Crystal record: NbV3Au4 (I4/mmm)

This crystal was built from NbRh (P4/mmm) by replacing Rh by Au, then replacing 75% of the Nb by V in an ordered pattern.

How was it computed?
Our DFT code relaxed the cell in r2SCAN, with our DFT code's soft PAW datasets, plane waves to 500 eV, Gaussian smearing of 0.1 eV. That geometry also served for PBEsol+SOC (VASP). A copy was also relaxed with the hybrid HSE06 (our DFT code).

Computing times, on virtual CPUs of a shared AMD EPYC server
Method | k-points | One run
r2SCAN (our DFT code) | 9×9×9 | 2.8 min on 1 CPU
PBEsol+SOC (VASP) | 9×9×9 | not given
HSE06 (our DFT code) | 7×7×7 | 76 s on 16 CPUs
One run is the wall time to compute the 8-atom cell from scratch, at fixed geometry with those k-points, plus any analysis of its bands, orbitals and charges, which differs between methods.

r2SCAN tends to overstate a metal's moments. HSE06 tends to make a metal's bands too wide and its moments too large, so a GGA is often nearer to measurement. Bulk NbV3Au4 was computed with parallel spins. At its relaxed geometry under PBEsol, the lower of two antiparallel starts ends within 15 meV per magnetic atom, so the true order is left open. That test may not hold for r2SCAN, which finds much larger moments. A review of the runs doubts the formation energy from PBEsol+SOC (VASP), as the result may owe much to the strain of another method's geometry. A review of the runs doubts the formation energy and spin moment per atom from PBEsol+SOC (VASP), as the run may have ended in a false, metastable or unconverged electronic or spin state.

What does the calculation predict?
Property | Method and value
Formation energy (eV/atom) | r2SCAN gives −0.053, HSE06 gives −0.181
Spin moment per atom (μB) | r2SCAN gives 0.67, HSE06 gives 0.78, PBEsol+SOC gives 0.00
Volume per atom (Å³) | r2SCAN gives 16.39, HSE06 gives 16.95
Bulk modulus (GPa) | HSE06 gives 110

It has no band gap in r2SCAN. It has none in HSE06 either. The machine-learned potential PET-OMat-S disagrees on the bulk modulus, giving 146 GPa.

What is known of its stability?
At 0 K, r2SCAN finds no imaginary vibration at the zone centre. Its r2SCAN energy of mixing from NbAu and VAu in the P4/mmm structure is −65 meV/atom.

Where are the atoms?
The crystal is tetragonal (I4/mmm). Its primitive cell in extended XYZ format, in Å:
8
Lattice="0 5.6852 0 -5.6852 0 0 2.8426 2.8426 4.0562" pbc="T T T"
V 0 0 0
V -2.843 0 0
V 0 2.843 0
Nb -2.843 2.843 0
Au 1.421 1.421 2.028
Au -1.421 1.421 2.028
Au 1.421 4.264 2.028
Au -1.421 4.264 2.028